Crystal record: Mg6S2Se3Te (P3m1)

Mg6S2Se3Te was derived from Cd6S2Se3Te (P3m1; itself made from CdSe by substitution) by replacing Cd by Mg.

Method
We optimised the atoms and lattice with plane-wave LDA in our DFT code, keeping the symmetry. We then ran the hybrid PBE0+D3(BJ) (our DFT code) on the result. For comparison we relaxed it with the machine-learned potential PET-MAD-S 1.6.

Computing times, on virtual CPUs of a shared Intel Xeon (Granite Rapids) server
Method | k-points | One run
LDA (our DFT code) | 8×8×2 | 1.7 min on 1 CPU
PBE0+D3(BJ) (our DFT code) | 5×5×1 | 3.4 min on 2 CPUs
PET-MAD-S 1.6 | n/a | under 1 s on 1 CPU
One run is the wall time to compute the 12-atom cell from scratch, at fixed geometry with those k-points, plus any analysis of its bands, orbitals and charges, which differs between methods.

Spin-orbit coupling is left out of the properties listed below, though the crystal holds Te. The formation energy's elemental references include the S8 molecule.

Structure
The crystal is trigonal (P3m1). Its primitive cell in fractional coordinates:
a, b, c = 4.163, 4.163, 20.091 Å; α, β, γ = 90°, 90°, 120°
S 0 0 0.6347
S 0 0 0.9535
Se 0.6667 0.3333 0.1116
Se 0.6667 0.3333 0.4738
Se 0.6667 0.3333 0.7928
Mg 0 0 0.1516
Mg 0.6667 0.3333 0.3469
Mg 0 0 0.5143
Mg 0.6667 0.3333 0.6658
Mg 0 0 0.8331
Mg 0.6667 0.3333 0.9846
Te 0 0 0.2891

Properties
Band gap (eV): LDA gives 1.41, PBE0+D3(BJ) gives 3.15
Formation energy (eV/atom): LDA gives −1.245, PET-MAD-S 1.6 gives −1.452
Volume per atom (Å³): LDA gives 25.13, PET-MAD-S 1.6 gives 26.19
Mean static permittivity: LDA gives 7.4
Bulk modulus (GPa): LDA gives 51, PET-MAD-S 1.6 gives 48

In LDA the gap is direct; the valence edge is mainly Te p; the conduction edge is mainly Mg s. Local-orbital PBE in the program CP2K has no result, as it failed a test of convergence.

Stability
At 0 K, LDA finds no imaginary vibration at the zone centre.